Crystal record: Pt2CoNi (I-4m2)

This crystal was modelled from Fe2CoNi (I-4m2; itself made from Fe by substitution) by replacing Fe by Pt.

The geometry is from PBEsol (VASP, 500 eV cutoff) under symmetry constraints. Values from the machine-learned potential PET-OMat-S follow a separate relaxation.

Computing times, on virtual CPUs of a shared server
Method | k-points | One run
PBEsol (VASP) | 15×15×15 | 4.2 min on 2 CPUs
SCAN (VASP) | 15×15×15 | 25 min on 8 CPUs
PET-OMat-S | n/a | under 1 s on 1 CPU
One run is the wall time to compute the 4-atom cell from scratch, at fixed geometry with those k-points, plus any analysis of its bands, orbitals and charges, which differs between methods.

The plasma energy is the unscreened one, from the bands' slopes on the Fermi surface, which was sampled on a fine grid of its own, and not on the k-mesh. It is not the plasmon's energy, which is shifted by transitions between bands. Among metals that have been measured, Drude fits to optical data mostly come within 10% of such values for simple and noble metals. They are up to about 40% lower for transition metals and their compounds, and lower still for strongly correlated ones. The mean over directions is a root mean square. Spin-orbit coupling can matter with Pt: in tests on metals with 5d elements, it lowered the plasma energy by 5% typically and 17% at most. Bulk Pt2CoNi was computed with parallel spins. At its relaxed geometry under PBEsol, one antiparallel start ends about 65 meV per magnetic atom higher, and no other order was tried.

The crystal is tetragonal (I-4m2). Its primitive cell in fractional coordinates:
a, b, c = 4.606, 4.606, 4.606 Å; α, β, γ = 132.79°, 132.79°, 68.98°
Pt 0.5 0.5 0
Pt 0.75 0.25 0.5
Co 0 0 0
Ni 0.25 0.75 0.5

Property | Method and value
Formation energy (eV/atom) | PBEsol gives −0.056, PET-OMat-S gives −0.070
Spin moment per atom (μB) | PBEsol gives 0.80
Volume per atom (Å³) | PBEsol gives 12.92, PET-OMat-S gives 13.41
Drude plasma energy (mean over directions), in eV | PBEsol gives 5.33

It has no band gap in PBEsol, and the states at the Fermi level are mainly Co d, Pt d and Ni d. The force field EAM has no result, as it relaxes the parent to another structure.

A sample of this composition has been made, with a cell that fits P4/mmm (Woolley et al., 1960).

At 0 K, PET-OMat-S finds no imaginary vibration in a supercell of 32 atoms.